Relaxed structures: ZnHgSeTe

Biaxial strain was applied to ZnHgSeTe in the (100) plane. Positive strain is tensile. Indices refer to the conventional cell of the ordered crystal (Pmm2). On the tetragonal axes of the simpler crystal in which Se and Te aren't told apart, (100) is of the type {100}. The atoms and the rest of the lattice relaxed, so that the only stress is the imposed one.

ZnHgSeTe (Pmm2), -1% biaxial strain in the (100) plane, relaxed in PBE (VASP):
{"group": "Pmm2", "cell": {"a": 4.362, "b": 4.391, "c": 6.184}, "sites": [["Hg", "1d", 0.5, 0.5, 0.4851], ["Se", "1b", 0, 0.5, 0.2244], ["Te", "1c", 0.5, 0, 0.7732], ["Zn", "1a", 0, 0, 0.0172]]}

ZnHgSeTe (Pmm2), -0.5% biaxial strain in the (100) plane, relaxed in PBE (VASP):
{"group": "Pmm2", "cell": {"a": 4.372, "b": 4.384, "c": 6.215}, "sites": [["Hg", "1d", 0.5, 0.5, 0.5158], ["Se", "1c", 0.5, 0, 0.7746], ["Te", "1b", 0, 0.5, 0.226], ["Zn", "1a", 0, 0, 0.9836]]}

ZnHgSeTe (Pmm2), +0.5% biaxial strain in the (100) plane, relaxed in PBE (VASP):
{"group": "Pmm2", "cell": {"a": 4.336, "b": 4.428, "c": 6.278}, "sites": [["Hg", "1d", 0.5, 0.5, 0.5175], ["Se", "1c", 0.5, 0, 0.7729], ["Te", "1b", 0, 0.5, 0.2246], ["Zn", "1a", 0, 0, 0.985]]}

ZnHgSeTe (Pmm2), +1% biaxial strain in the (100) plane, relaxed in PBE (VASP):
{"group": "Pmm2", "cell": {"a": 4.319, "b": 4.45, "c": 6.309}, "sites": [["Hg", "1d", 0.5, 0.5, 0.5183], ["Se", "1c", 0.5, 0, 0.7722], ["Te", "1b", 0, 0.5, 0.2239], ["Zn", "1a", 0, 0, 0.9856]]}

ZnHgSeTe (Pmm2), +1% biaxial strain in the (100) plane, other dimensions held, relaxed in PBE (VASP):
{"group": "Pmm2", "cell": {"a": 4.354, "b": 4.45, "c": 6.309}, "sites": [["Hg", "1d", 0.5, 0.5, 0.5174], ["Se", "1c", 0.5, 0, 0.7728], ["Te", "1b", 0, 0.5, 0.2247], ["Zn", "1a", 0, 0, 0.9851]]}
